Relaxed structures: MgS

Films of MgS were cut with (001), (100) or (101) faces. Each has the bulk's composition, and bare surfaces. The in-plane lattice was held at the bulk's, and all atoms relaxed.

The (001) surface of MgS (P42/mnm), 10.2 Å film, relaxed in HSE06 (VASP):
20
Lattice="6.8288 0 0 0 6.8288 0 0 0 21.1273" pbc="T T F"
S 2.11 2.11 6.426
S 4.719 4.719 6.426
Mg 4.447 2.382 6.809
Mg 2.382 4.447 6.809
Mg 1.227 1.227 8.474
Mg 5.601 5.601 8.474
S 5.576 1.253 8.557
S 1.253 5.576 8.557
S 2.134 2.134 10.564
Mg 4.6 2.229 10.564
Mg 2.229 4.6 10.564
S 4.695 4.695 10.564
S 5.576 1.253 12.57
S 1.253 5.576 12.57
Mg 1.227 1.227 12.653
Mg 5.601 5.601 12.653
Mg 4.447 2.382 14.318
Mg 2.382 4.447 14.318
S 2.11 2.11 14.701
S 4.719 4.719 14.701

The (001) surface of MgS (P42/mnm), 10.2 Å film, relaxed in PBEsol (Quantum ESPRESSO):
20
Lattice="6.8023 0 0 0 6.8023 0 0 0 21.1273" pbc="T T F"
S 2.094 2.094 6.402
S 4.709 4.709 6.402
Mg 4.435 2.368 6.796
Mg 2.368 4.435 6.796
Mg 1.23 1.23 8.467
Mg 5.572 5.572 8.467
S 5.555 1.247 8.556
S 1.247 5.555 8.556
S 2.122 2.122 10.564
Mg 4.585 2.218 10.564
Mg 2.218 4.585 10.564
S 4.681 4.681 10.564
S 5.555 1.247 12.571
S 1.247 5.555 12.571
Mg 1.23 1.23 12.66
Mg 5.572 5.572 12.66
Mg 4.435 2.368 14.331
Mg 2.368 4.435 14.331
S 2.094 2.094 14.726
S 4.709 4.709 14.726

The (001) surface of MgS (P42/mnm), 10.2 Å film, relaxed in r2SCAN (VASP):
20
Lattice="6.8092 0 0 0 6.8092 0 0 0 21.1273" pbc="T T F"
S 2.098 2.098 6.415
S 4.711 4.711 6.415
Mg 4.438 2.371 6.789
Mg 2.371 4.438 6.789
Mg 1.222 1.222 8.47
Mg 5.587 5.587 8.47
S 5.554 1.256 8.553
S 1.256 5.554 8.553
S 2.121 2.121 10.564
Mg 4.585 2.224 10.564
Mg 2.224 4.585 10.564
S 4.688 4.688 10.564
S 5.554 1.256 12.574
S 1.256 5.554 12.574
Mg 1.222 1.222 12.657
Mg 5.587 5.587 12.657
Mg 4.438 2.371 14.338
Mg 2.371 4.438 14.338
S 2.098 2.098 14.712
S 4.711 4.711 14.712

The (001) surface of MgS (P42/mnm), 10.2 Å film, relaxed in LDA (SIESTA):
20
Lattice="6.7469 0 0 0 6.7469 0 0 0 21.1273" pbc="T T F"
S 2.064 2.064 6.365
S 4.683 4.683 6.365
Mg 4.41 2.337 6.772
Mg 2.337 4.41 6.772
Mg 1.234 1.234 8.455
Mg 5.513 5.513 8.455
S 5.511 1.236 8.553
S 1.236 5.511 8.553
S 2.1 2.1 10.564
Mg 4.555 2.192 10.564
Mg 2.192 4.555 10.564
S 4.647 4.647 10.564
S 5.511 1.236 12.574
S 1.236 5.511 12.574
Mg 1.234 1.234 12.672
Mg 5.513 5.513 12.672
Mg 4.41 2.337 14.356
Mg 2.337 4.41 14.356
S 2.064 2.064 14.763
S 4.683 4.683 14.763

The (100) surface of MgS (P42/mnm), 10.2 Å film, relaxed in HSE06 (VASP):
12
Lattice="6.8288 0 0 0 4.0551 0 0 0 20.8434" pbc="T T F"
S 1.221 0 6.969
S 4.578 2.028 7.463
Mg 5.821 0 7.583
Mg 2.157 2.028 7.706
Mg 4.575 2.028 9.908
S 2.236 2.028 10.337
S 5.651 0 10.507
Mg 1.16 0 10.936
Mg 5.572 0 13.137
Mg 2.407 2.028 13.26
S 1.163 0 13.381
S 4.636 2.028 13.875

The (100) surface of MgS (P42/mnm), 10.2 Å film, relaxed in PBEsol (Quantum ESPRESSO):
12
Lattice="6.8023 0 0 0 4.0644 0 0 0 20.8434" pbc="T T F"
S 1.22 0 6.997
S 4.563 2.032 7.47
Mg 5.802 0 7.665
Mg 2.148 2.032 7.729
Mg 4.553 2.032 9.914
S 2.222 2.032 10.355
S 5.623 0 10.488
Mg 1.152 0 10.929
Mg 5.55 0 13.114
Mg 2.401 2.032 13.179
S 1.162 0 13.374
S 4.621 2.032 13.846

The (100) surface of MgS (P42/mnm), 10.2 Å film, relaxed in r2SCAN (VASP):
12
Lattice="6.8092 0 0 0 4.0595 0 0 0 20.8434" pbc="T T F"
S 1.22 0 6.988
S 4.568 2.03 7.465
Mg 5.802 0 7.611
Mg 2.154 2.03 7.711
Mg 4.56 2.03 9.91
S 2.226 2.03 10.344
S 5.631 0 10.499
Mg 1.155 0 10.933
Mg 5.559 0 13.132
Mg 2.397 2.03 13.232
S 1.163 0 13.378
S 4.624 2.03 13.855

The (100) surface of MgS (P42/mnm), 10.2 Å film, relaxed in LDA (SIESTA):
12
Lattice="6.7469 0 0 0 4.0813 0 0 0 20.8434" pbc="T T F"
S 1.221 0 7.011
S 4.527 2.041 7.48
Mg 5.749 0 7.685
Mg 2.118 2.041 7.76
Mg 4.526 2.041 9.919
S 2.201 2.041 10.362
S 5.574 0 10.481
Mg 1.153 0 10.924
Mg 5.491 0 13.084
Mg 2.375 2.041 13.158
S 1.154 0 13.364
S 4.594 2.041 13.833

The (101) surface of MgS (P42/mnm), 10.5 Å film, relaxed in HSE06 (VASP):
24
Lattice="6.8288 0 0 0 7.942 0 0 0 21.2924" pbc="T T F"
S 4.715 0.8 6.358
S 5.529 4.771 6.358
Mg 2.491 0.764 7.016
Mg 0.923 4.735 7.016
Mg 4.743 2.891 7.593
Mg 5.5 6.862 7.593
S 2.214 2.976 7.923
S 1.201 6.947 7.923
S 5.597 2.666 9.907
S 4.646 6.637 9.907
Mg 1.217 2.736 10.158
Mg 2.197 6.707 10.158
Mg 4.631 0.822 11.135
Mg 5.612 4.793 11.135
S 2.183 0.892 11.386
S 1.231 4.863 11.386
S 5.628 0.582 13.37
S 4.615 4.553 13.37
Mg 1.328 0.667 13.699
Mg 2.086 4.638 13.699
Mg 5.905 2.794 14.277
Mg 4.338 6.765 14.277
S 1.3 2.758 14.934
S 2.114 6.729 14.934

The (101) surface of MgS (P42/mnm), 10.5 Å film, relaxed in PBEsol (Quantum ESPRESSO):
24
Lattice="6.8023 0 0 0 7.9241 0 0 0 21.2924" pbc="T T F"
S 4.696 0.802 6.323
S 5.508 4.764 6.323
Mg 2.481 0.765 7.032
Mg 0.92 4.727 7.032
Mg 4.742 2.885 7.576
Mg 5.461 6.848 7.576
S 2.228 2.981 7.945
S 1.173 6.943 7.945
S 5.589 2.657 9.886
S 4.615 6.619 9.886
Mg 1.228 2.733 10.173
Mg 2.173 6.695 10.173
Mg 4.63 0.817 11.12
Mg 5.574 4.779 11.12
S 2.188 0.893 11.407
S 1.213 4.855 11.407
S 5.629 0.569 13.347
S 4.574 4.532 13.347
Mg 1.341 0.665 13.716
Mg 2.06 4.627 13.716
Mg 5.882 2.785 14.261
Mg 4.321 6.747 14.261
S 1.294 2.748 14.97
S 2.107 6.71 14.97

The (101) surface of MgS (P42/mnm), 10.5 Å film, relaxed in r2SCAN (VASP):
24
Lattice="6.8092 0 0 0 7.9275 0 0 0 21.2924" pbc="T T F"
S 4.707 0.806 6.352
S 5.507 4.769 6.352
Mg 2.48 0.781 7.004
Mg 0.925 4.744 7.004
Mg 4.731 2.891 7.592
Mg 5.482 6.855 7.592
S 2.208 2.987 7.923
S 1.197 6.95 7.923
S 5.579 2.654 9.903
S 4.635 6.618 9.903
Mg 1.216 2.739 10.156
Mg 2.189 6.703 10.156
Mg 4.62 0.813 11.136
Mg 5.593 4.777 11.136
S 2.174 0.898 11.389
S 1.23 4.861 11.389
S 5.612 0.565 13.37
S 4.602 4.529 13.37
Mg 1.327 0.66 13.701
Mg 2.078 4.624 13.701
Mg 5.885 2.771 14.288
Mg 4.329 6.735 14.288
S 1.302 2.746 14.941
S 2.102 6.71 14.941

The (101) surface of MgS (P42/mnm), 10.5 Å film, relaxed in LDA (SIESTA):
24
Lattice="6.7469 0 0 0 7.8854 0 0 0 21.2924" pbc="T T F"
S 4.612 0.826 6.278
S 5.509 4.769 6.278
Mg 2.421 0.842 7.072
Mg 0.953 4.785 7.072
Mg 4.769 2.894 7.548
Mg 5.352 6.837 7.548
S 2.287 3.066 8.006
S 1.087 7.009 8.006
S 5.61 2.6 9.842
S 4.51 6.543 9.842
Mg 1.283 2.768 10.213
Mg 2.09 6.71 10.213
Mg 4.656 0.765 11.079
Mg 5.464 4.708 11.079
S 2.237 0.932 11.45
S 1.136 4.875 11.45
S 5.66 0.466 13.287
S 4.46 4.409 13.287
Mg 1.395 0.639 13.745
Mg 1.978 4.581 13.745
Mg 5.794 2.69 14.221
Mg 4.326 6.633 14.221
S 1.238 2.706 15.014
S 2.135 6.649 15.014
